Relaxed structures: Sr2ZnO3

In Sr2ZnO3, one Zn atom in 4 was replaced by Al or Ga. All runs used one cell of 24 atoms, in which the atoms and the lattice relaxed.

Sr2ZnO3 (C2/c), relaxed in PBEsol (our DFT code):
{"group": "C2/c", "cell": {"a": 5.58, "b": 10.819, "c": 11.814, "beta": 93.97}, "sites": [["O", "4e", 0, 0.0149, 0.25], ["O", "4e", 0, 0.3919, 0.25], ["O", "8f", 0.1727, 0.3202, 0.8701], ["O", "8f", 0.219, 0.1003, 0.5275], ["Sr", "8f", 0.2303, 0.1044, 0.9254], ["Sr", "8f", 0.2318, 0.2086, 0.3481], ["Zn", "8f", 0.2203, 0.4951, 0.8386]]}

Sr2ZnO3 (C2/c), relaxed in r2SCAN+D3(BJ) (our DFT code):
{"group": "C2/c", "cell": {"a": 5.539, "b": 10.863, "c": 11.883, "beta": 94.11}, "sites": [["O", "4e", 0, 0.0122, 0.25], ["O", "4e", 0, 0.3928, 0.25], ["O", "8f", 0.1776, 0.3203, 0.8693], ["O", "8f", 0.2253, 0.0998, 0.5279], ["Sr", "8f", 0.2298, 0.2085, 0.3481], ["Sr", "8f", 0.2343, 0.1045, 0.9255], ["Zn", "8f", 0.2208, 0.495, 0.8385]]}

Sr2ZnO3 (C2/c), relaxed in HSE06 (VASP):
{"group": "C2/c", "cell": {"a": 5.684, "b": 10.89, "c": 11.892, "beta": 93.74}, "sites": [["O", "4e", 0, 0.0148, 0.25], ["O", "4e", 0, 0.3936, 0.25], ["O", "8f", 0.1685, 0.3213, 0.8704], ["O", "8f", 0.2155, 0.1001, 0.5279], ["Sr", "8f", 0.2271, 0.1049, 0.9254], ["Sr", "8f", 0.2329, 0.209, 0.3484], ["Zn", "8f", 0.2221, 0.4957, 0.8383]]}

Al substituting for Zn in Sr2ZnO3 (C2/c), 1 in 4, relaxed in r2SCAN (our DFT code):
24
Lattice="-5.5084 -0.0216 -0.0129 -2.7343 5.5191 0.0018 0.7319 -0.0153 -11.9359" pbc="T T T"
O -3.565 1.098 -11.51
Sr -0.648 1.153 -11.15
O -5.961 3.485 -10.3
Sr -3.429 3.202 -10.223
Zn -6.138 5.402 -10.019
O -2.147 0.918 -8.868
O -2.211 5.482 -8.848
Al -0.958 -0.014 -7.929
Sr -6.486 3.273 -7.761
O -4.006 3.775 -7.614
Sr -3.745 1.167 -6.768
O -0.812 1.019 -6.493
O -6.607 4.458 -5.652
Sr -3.676 4.372 -4.97
O -3.515 2.02 -4.543
Sr -0.978 2.237 -4.148
Zn -3.587 0.027 -3.938
O -5.33 0.087 -3.006
O -5.315 4.011 -2.988
Zn -1.562 0.039 -2.044
Sr -4.137 2.222 -1.816
O -1.614 2.023 -1.48
Sr -6.946 4.351 -0.962
O -4.022 4.46 -0.336

Al substituting for Zn in Sr2ZnO3 (C2/c), 1 in 4, relaxed in PBEsol (our DFT code):
24
Lattice="-5.5285 -0.0215 -0.0134 -2.7442 5.4687 0.0028 0.7333 -0.018 -11.8345" pbc="T T T"
O -3.606 1.089 -11.434
Sr -0.634 1.138 -11.052
O -5.946 3.444 -10.232
Sr -3.452 3.161 -10.126
Zn -6.15 5.356 -9.932
O -2.161 0.955 -8.785
O -2.231 5.402 -8.788
Al -0.971 -0.015 -7.856
Sr -6.505 3.236 -7.707
O -4.051 3.724 -7.525
Sr -3.775 1.161 -6.713
O -0.792 1.022 -6.416
O -6.674 4.4 -5.616
Sr -3.678 4.331 -4.931
O -3.489 1.992 -4.479
Sr -0.998 2.222 -4.106
Zn -3.622 0.014 -3.933
O -5.35 0.102 -2.983
O -5.334 4.009 -2.963
Zn -1.547 0.025 -2
Sr -4.136 2.207 -1.807
O -1.655 1.997 -1.492
Sr -6.983 4.311 -0.944
O -3.99 4.398 -0.324

Al substituting for Zn in Sr2ZnO3 (C2/c), 1 in 4, relaxed in r2SCAN+D3(BJ) (our DFT code):
24
Lattice="-5.4627 -0.0226 -0.0074 -2.7106 5.5002 0.0064 0.7378 -0.0192 -11.8986" pbc="T T T"
O -3.511 1.085 -11.475
Sr -0.634 1.142 -11.113
O -5.907 3.461 -10.257
Sr -3.381 3.178 -10.182
Zn -6.07 5.374 -9.982
O -2.124 0.928 -8.839
O -2.18 5.469 -8.816
Al -0.946 -0.015 -7.903
Sr -6.434 3.256 -7.728
O -3.959 3.755 -7.587
Sr -3.705 1.167 -6.744
O -0.811 1.015 -6.466
O -6.535 4.442 -5.628
Sr -3.646 4.359 -4.949
O -3.496 2.017 -4.524
Sr -0.963 2.226 -4.135
Zn -3.547 0.03 -3.92
O -5.282 0.08 -2.991
O -5.269 3.99 -2.971
Zn -1.552 0.041 -2.038
Sr -4.102 2.209 -1.805
O -1.584 2.017 -1.472
Sr -6.88 4.334 -0.949
O -3.998 4.44 -0.328

Al substituting for Zn in Sr2ZnO3 (C2/c), 1 in 4, relaxed in HSE06 (VASP):
24
Lattice="-5.5647 -0.0175 -0.0199 -2.7664 5.5258 -0.0073 0.7243 -0.0037 -11.9536" pbc="T T T"
O -3.638 1.124 -11.528
Sr -0.661 1.178 -11.167
Sr -3.496 3.232 -10.25
O -6.013 3.507 -10.327
Zn -6.225 5.43 -10.041
O -2.175 0.913 -8.874
O -2.262 5.475 -8.871
Al -3.742 5.513 -7.945
Sr -6.551 3.28 -7.785
O -4.078 3.789 -7.631
Sr -3.802 1.169 -6.791
O -0.807 1.027 -6.51
O -6.709 4.465 -5.683
Sr -3.704 4.376 -4.991
O -3.529 2.024 -4.571
Sr -0.998 2.248 -4.163
Zn -3.639 0.028 -3.964
O -5.386 0.11 -3.019
O -5.375 4.025 -3.005
Zn -1.565 0.041 -2.038
Sr -4.181 2.236 -1.822
O -1.662 2.031 -1.477
Sr -7.036 4.362 -0.979
O -4.046 4.474 -0.338

Ga substituting for Zn in Sr2ZnO3 (C2/c), 1 in 4, relaxed in r2SCAN (our DFT code):
24
Lattice="-5.5061 0.0002 0.0042 -2.7536 5.5148 -0.0139 0.7674 0.0347 -11.9408" pbc="T T T"
O -3.525 1.106 -11.563
Sr -0.584 1.199 -11.081
O -5.911 3.568 -10.43
Sr -3.366 3.263 -10.184
Zn -6.026 5.498 -9.941
O -2.133 1.393 -8.965
O -2.246 5.482 -8.927
Ga -3.89 5.47 -7.998
Sr -6.51 3.303 -7.786
O -3.853 3.561 -7.464
Sr -3.78 1.174 -6.838
O -0.848 1.013 -6.409
O -6.625 4.401 -5.608
Sr -3.687 4.345 -5.065
O -3.442 1.958 -4.414
Sr -0.984 2.278 -4.169
Zn -3.687 0.041 -4.022
O -5.327 0.178 -3.006
O -5.32 4.308 -2.984
Zn -1.426 0.046 -1.937
Sr -4.142 2.276 -1.799
O -1.676 1.967 -1.578
Sr -6.927 4.359 -0.864
O -3.99 4.413 -0.372

Ga substituting for Zn in Sr2ZnO3 (C2/c), 1 in 4, relaxed in PBEsol (our DFT code):
24
Lattice="-5.5009 -0.0013 0.0046 -2.7496 5.4781 -0.0123 0.7676 0.0317 -11.8473" pbc="T T T"
O -3.535 1.1 -11.486
Sr -0.57 1.185 -10.996
O -5.875 3.531 -10.348
Sr -3.366 3.235 -10.103
Zn -6.016 5.457 -9.874
O -2.135 1.388 -8.893
O -2.234 5.416 -8.857
Ga -3.882 5.436 -7.925
Sr -6.491 3.28 -7.726
O -3.89 3.53 -7.401
Sr -3.784 1.163 -6.779
O -0.83 1.019 -6.341
O -6.641 4.366 -5.573
Sr -3.674 4.315 -5.019
O -3.424 1.951 -4.382
Sr -0.989 2.263 -4.135
Zn -3.68 0.04 -3.992
O -5.323 0.194 -2.983
O -5.314 4.262 -2.959
Zn -1.429 0.046 -1.921
Sr -4.13 2.26 -1.787
O -1.689 1.96 -1.559
Sr -6.929 4.327 -0.859
O -3.964 4.376 -0.36

Ga substituting for Zn in Sr2ZnO3 (C2/c), 1 in 4, relaxed in r2SCAN+D3(BJ) (our DFT code):
24
Lattice="-5.46 -0.0005 0.0106 -2.7299 5.5007 -0.009 0.7748 0.031 -11.9063" pbc="T T T"
O -3.47 1.096 -11.529
Sr -0.57 1.191 -11.047
O -5.86 3.549 -10.388
Sr -3.32 3.248 -10.145
Zn -5.958 5.474 -9.903
O -2.111 1.398 -8.935
O -2.216 5.473 -8.898
Ga -3.856 5.453 -7.972
Sr -6.443 3.296 -7.756
O -3.802 3.549 -7.438
Sr -3.735 1.169 -6.813
O -0.844 1.008 -6.387
O -6.546 4.39 -5.585
Sr -3.655 4.332 -5.043
O -3.418 1.955 -4.394
Sr -0.964 2.27 -4.158
Zn -3.646 0.042 -4.006
O -5.279 0.164 -2.989
O -5.271 4.288 -2.967
Zn -1.418 0.047 -1.928
Sr -4.112 2.27 -1.786
O -1.651 1.965 -1.575
Sr -6.865 4.346 -0.855
O -3.971 4.401 -0.36

Ga substituting for Zn in Sr2ZnO3 (C2/c), 1 in 4, relaxed in HSE06 (VASP):
24
Lattice="-5.5799 -0.0032 -0.0038 -2.7871 5.5102 -0.0168 0.7604 0.0326 -11.9443" pbc="T T T"
O -3.618 1.104 -11.578
Sr -0.589 1.197 -11.086
O -5.962 3.559 -10.451
Sr -3.432 3.248 -10.195
Zn -6.131 5.494 -9.959
O -2.167 1.377 -8.965
O -2.29 5.457 -8.933
Ga -3.932 5.473 -7.995
Sr -6.602 3.294 -7.798
O -3.952 3.574 -7.469
Sr -3.853 1.173 -6.844
O -0.837 1.015 -6.412
O -6.758 4.387 -5.621
Sr -3.724 4.335 -5.07
O -3.46 1.949 -4.43
Sr -1.012 2.28 -4.171
Zn -3.754 0.033 -4.03
O -5.407 0.194 -3.018
O -5.393 4.308 -2.991
Zn -1.44 0.04 -1.939
Sr -4.189 2.277 -1.803
O -1.735 1.962 -1.573
Sr -7.036 4.346 -0.871
O -4.005 4.401 -0.375
